Relaxed structures: V6PtPd

Biaxial strain was applied to V6PtPd in the (001) plane. Positive strain is tensile. The atoms and the rest of the lattice relaxed, so that the only stress is the imposed one.

V6PtPd (Pm-3), -1.5% biaxial strain in the (001) plane, relaxed in PBEsol (VASP):
{"group": "Pmmm", "cell": {"a": 4.681, "b": 4.681, "c": 4.802}, "sites": [["Pd", "1a", 0, 0, 0], ["Pt", "1h", 0.5, 0.5, 0.5], ["V", "2j", 0.2485, 0, 0.5], ["V", "2o", 0.5, 0.253, 0], ["V", "2r", 0, 0.5, 0.2506]]}

V6PtPd (Pm-3), -0.75% biaxial strain in the (001) plane, relaxed in PBEsol (VASP):
{"group": "Pmmm", "cell": {"a": 4.716, "b": 4.716, "c": 4.777}, "sites": [["Pd", "1a", 0, 0, 0], ["Pt", "1h", 0.5, 0.5, 0.5], ["V", "2j", 0.2498, 0, 0.5], ["V", "2o", 0.5, 0.252, 0], ["V", "2r", 0, 0.5, 0.2508]]}

V6PtPd (Pm-3), +0.75% biaxial strain in the (001) plane, relaxed in PBEsol (VASP):
{"group": "Pmmm", "cell": {"a": 4.728, "b": 4.788, "c": 4.788}, "sites": [["Pd", "1a", 0, 0, 0], ["Pt", "1h", 0.5, 0.5, 0.5], ["V", "2j", 0.2511, 0, 0.5], ["V", "2o", 0.5, 0.2521, 0], ["V", "2r", 0, 0.5, 0.2499]]}

V6PtPd (Pm-3), +1.5% biaxial strain in the (001) plane, relaxed in PBEsol (VASP):
{"group": "Pmmm", "cell": {"a": 4.705, "b": 4.823, "c": 4.823}, "sites": [["Pd", "1a", 0, 0, 0], ["Pt", "1h", 0.5, 0.5, 0.5], ["V", "2j", 0.2512, 0, 0.5], ["V", "2o", 0.5, 0.2532, 0], ["V", "2r", 0, 0.5, 0.2489]]}

V6PtPd (Pm-3), +1.5% biaxial strain in the (001) plane, other dimensions held, relaxed in PBEsol (VASP):
{"group": "Pmmm", "cell": {"a": 4.752, "b": 4.823, "c": 4.823}, "sites": [["Pd", "1a", 0, 0, 0], ["Pt", "1h", 0.5, 0.5, 0.5], ["V", "2j", 0.2513, 0, 0.5], ["V", "2o", 0.5, 0.2525, 0], ["V", "2r", 0, 0.5, 0.2498]]}
